Relaxed structures: Cd11RuTe12

A second Ru atom was put on Cd sites at different distances from the first, in Ru-doped CdTe. All runs used one cell of 24 atoms, in which the atoms and the lattice relaxed.

Cd11RuTe12 (C2), spin-polarized, relaxed in PBEsol:
{"group": "C2", "cell": {"a": 15.529, "b": 8.998, "c": 10.188, "beta": 90.03}, "sites": [["Cd", "2b", 0, 0.2561, 0.5], ["Cd", "4c", 0.1165, 0.1129, 0.8262], ["Cd", "4c", 0.121, 0.3837, 0.1721], ["Cd", "4c", 0.1251, 0.6185, 0.835], ["Cd", "4c", 0.1264, 0.8802, 0.1649], ["Cd", "4c", 0.2494, 0.0021, 0.5086], ["Ru", "2b", 0, 0.7473, 0.5], ["Te", "2a", 0, 0.2516, 0], ["Te", "2a", 0, 0.7503, 0], ["Te", "4c", 0.1166, 0.8598, 0.6554], ["Te", "4c", 0.1168, 0.6383, 0.3432], ["Te", "4c", 0.1269, 0.1299, 0.3336], ["Te", "4c", 0.1293, 0.3694, 0.6669], ["Te", "4c", 0.2493, 0.0025, 0.9895]]}

Cd5RuTe6 (P1), close pair, relaxed in PBEsol:
24
Lattice="8.8889 0.1304 0.2865 -4.3316 7.5031 -0.5669 0.3264 -0.5584 9.995" pbc="T T T"
Ru -1.041 6.44 -0.171
Cd 3.412 6.505 0.209
Te -2.974 5.664 1.242
Te 3.31 1.389 1.469
Te 0.802 5.729 1.571
Te 7.781 1.866 1.813
Ru -1.327 6.946 2.649
Cd 5.278 3.269 2.846
Cd 2.618 7.322 3.209
Cd 0.703 3.337 3.251
Te 3.413 4.965 4.467
Te -1.117 5.179 4.552
Te 1.559 1.101 4.726
Te 5.815 1.855 5.295
Cd 1.108 5.424 6.262
Cd -0.664 1.6 6.516
Cd 5.417 5.135 6.523
Cd 3.528 1.247 6.793
Te 2.764 7.117 7.76
Te -2.144 6.951 7.926
Te -0.017 3.789 8.317
Te 4.267 3.486 8.581
Cd 5.934 1.642 9.84
Cd 1.515 1.952 9.796
